Relaxed structures: HfTiAsP

In HfTiAsP, every P atom was replaced by B or Sb. Each began in the structure of HfTiAsP, and the atoms and the lattice relaxed within its symmetry.

HfTiAsP (P63mc), relaxed in PBEsol (our DFT code):
{"group": "P6_3mc", "cell": {"a": 3.599, "c": 12.138}, "sites": [["As", "2b", "1/3", "2/3", 0.6447], ["Hf", "2b", "1/3", "2/3", 0.0001], ["P", "2a", 0, 0, 0.3806], ["Ti", "2b", "1/3", "2/3", 0.2772]]}

HfTiAsP (P63mc), relaxed in revTPSS (VASP):
{"group": "P6_3mc", "cell": {"a": 3.608, "c": 12.187}, "sites": [["As", "2b", "1/3", "2/3", 0.6444], ["Hf", "2b", "1/3", "2/3", 0.0001], ["P", "2a", 0, 0, 0.3809], ["Ti", "2b", "1/3", "2/3", 0.2771]]}

HfTiAsP (P63mc), relaxed in OFR2 (VASP):
{"group": "P6_3mc", "cell": {"a": 3.622, "c": 12.144}, "sites": [["As", "2b", "1/3", "2/3", 0.6439], ["Hf", "2b", "1/3", "2/3", 0.0006], ["P", "2a", 0, 0, 0.3813], ["Ti", "2b", "1/3", "2/3", 0.2768]]}

HfTiAsP (P63mc), relaxed in HSE06 (our DFT code):
{"group": "P6_3mc", "cell": {"a": 3.622, "c": 12.175}, "sites": [["As", "2b", "1/3", "2/3", 0.6452], ["Hf", "2b", "1/3", "2/3", 0], ["P", "2a", 0, 0, 0.38], ["Ti", "2b", "1/3", "2/3", 0.2774]]}

HfTiAsP (P63mc), relaxed in HSEsol (our DFT code):
{"group": "P6_3mc", "cell": {"a": 3.592, "c": 12.094}, "sites": [["As", "2b", "1/3", "2/3", 0.6454], ["Hf", "2b", "1/3", "2/3", 0.0001], ["P", "2a", 0, 0, 0.3799], ["Ti", "2b", "1/3", "2/3", 0.2773]]}

HfTiAsB (P63mc), relaxed in PBEsol (our DFT code):
{"group": "P6_3mc", "cell": {"a": 3.378, "c": 12.221}, "sites": [["As", "2b", "1/3", "2/3", 0.6452], ["B", "2a", 0, 0, 0.3819], ["Hf", "2b", "1/3", "2/3", 0.9911], ["Ti", "2b", "1/3", "2/3", 0.2844]]}

HfTiAsB (P63mc), relaxed in revTPSS (VASP):
{"group": "P6_3mc", "cell": {"a": 3.383, "c": 12.27}, "sites": [["As", "2b", "1/3", "2/3", 0.645], ["B", "2a", 0, 0, 0.3821], ["Hf", "2b", "1/3", "2/3", 0.9909], ["Ti", "2b", "1/3", "2/3", 0.2847]]}

HfTiAsB (P63mc), relaxed in OFR2 (VASP):
{"group": "P6_3mc", "cell": {"a": 3.414, "c": 12.149}, "sites": [["As", "2b", "1/3", "2/3", 0.6448], ["B", "2a", 0, 0, 0.3826], ["Hf", "2b", "1/3", "2/3", 0.9917], ["Ti", "2b", "1/3", "2/3", 0.2836]]}

HfTiAsB (P63mc), relaxed in HSEsol (our DFT code):
{"group": "P6_3mc", "cell": {"a": 3.394, "c": 12.094}, "sites": [["As", "2b", "1/3", "2/3", 0.6457], ["B", "2a", 0, 0, 0.3818], ["Hf", "2b", "1/3", "2/3", 0.9918], ["Ti", "2b", "1/3", "2/3", 0.2832]]}

HfTiAsSb (P63mc), relaxed in PBEsol (our DFT code):
{"group": "P6_3mc", "cell": {"a": 3.8, "c": 13.027}, "sites": [["As", "2b", "1/3", "2/3", 0.6442], ["Hf", "2b", "1/3", "2/3", 0.0225], ["Sb", "2a", 0, 0, 0.3812], ["Ti", "2b", "1/3", "2/3", 0.2547]]}

HfTiAsSb (P63mc), relaxed in revTPSS (VASP):
{"group": "P6_3mc", "cell": {"a": 3.793, "c": 13.125}, "sites": [["As", "2b", "1/3", "2/3", 0.6439], ["Hf", "2b", "1/3", "2/3", 0.0224], ["Sb", "2a", 0, 0, 0.3814], ["Ti", "2b", "1/3", "2/3", 0.2549]]}

HfTiAsSb (P63mc), relaxed in OFR2 (VASP):
{"group": "P6_3mc", "cell": {"a": 3.835, "c": 12.956}, "sites": [["As", "2b", "1/3", "2/3", 0.6434], ["Hf", "2b", "1/3", "2/3", 0.0235], ["Sb", "2a", 0, 0, 0.382], ["Ti", "2b", "1/3", "2/3", 0.2537]]}

HfTiAsSb (P63mc), relaxed in HSE06 (our DFT code):
{"group": "P6_3mc", "cell": {"a": 3.884, "c": 12.858}, "sites": [["As", "2b", "1/3", "2/3", 0.6444], ["Hf", "2b", "1/3", "2/3", 0.0251], ["Sb", "2a", 0, 0, 0.3814], ["Ti", "2b", "1/3", "2/3", 0.2517]]}

HfTiAsSb (P63mc), relaxed in HSEsol (our DFT code):
{"group": "P6_3mc", "cell": {"a": 3.834, "c": 12.807}, "sites": [["As", "2b", "1/3", "2/3", 0.6447], ["Hf", "2b", "1/3", "2/3", 0.0244], ["Sb", "2a", 0, 0, 0.381], ["Ti", "2b", "1/3", "2/3", 0.2526]]}

HfTiAsB (P63mc), held on the lattice of HfTiAsP, relaxed in r2SCAN (our DFT code):
{"group": "P6_3mc", "cell": {"a": 3.641, "c": 12.196}, "sites": [["As", "2b", "1/3", "2/3", 0.6441], ["B", "2a", 0, 0, 0.3845], ["Hf", "2b", "1/3", "2/3", 0.9917], ["Ti", "2b", "1/3", "2/3", 0.2823]]}

HfTiAsB (P63mc), held on the lattice of HfTiAsP, relaxed in PBEsol (our DFT code):
{"group": "P6_3mc", "cell": {"a": 3.599, "c": 12.138}, "sites": [["As", "2b", "1/3", "2/3", 0.6444], ["B", "2a", 0, 0, 0.3836], ["Hf", "2b", "1/3", "2/3", 0.9915], ["Ti", "2b", "1/3", "2/3", 0.283]]}

HfTiAsB (P63mc), held on the lattice of HfTiAsP, relaxed in revTPSS (VASP):
{"group": "P6_3mc", "cell": {"a": 3.608, "c": 12.186}, "sites": [["As", "2b", "1/3", "2/3", 0.6442], ["B", "2a", 0, 0, 0.3839], ["Hf", "2b", "1/3", "2/3", 0.9913], ["Ti", "2b", "1/3", "2/3", 0.2833]]}

HfTiAsB (P63mc), held on the lattice of HfTiAsP, relaxed in OFR2 (VASP):
{"group": "P6_3mc", "cell": {"a": 3.622, "c": 12.144}, "sites": [["As", "2b", "1/3", "2/3", 0.6439], ["B", "2a", 0, 0, 0.3844], ["Hf", "2b", "1/3", "2/3", 0.992], ["Ti", "2b", "1/3", "2/3", 0.2823]]}

HfTiAsB (P63mc), held on the lattice of HfTiAsP, relaxed in HSEsol (our DFT code):
{"group": "P6_3mc", "cell": {"a": 3.592, "c": 12.09}, "sites": [["As", "2b", "1/3", "2/3", 0.6454], ["B", "2a", 0, 0, 0.3832], ["Hf", "2b", "1/3", "2/3", 0.9918], ["Ti", "2b", "1/3", "2/3", 0.2821]]}
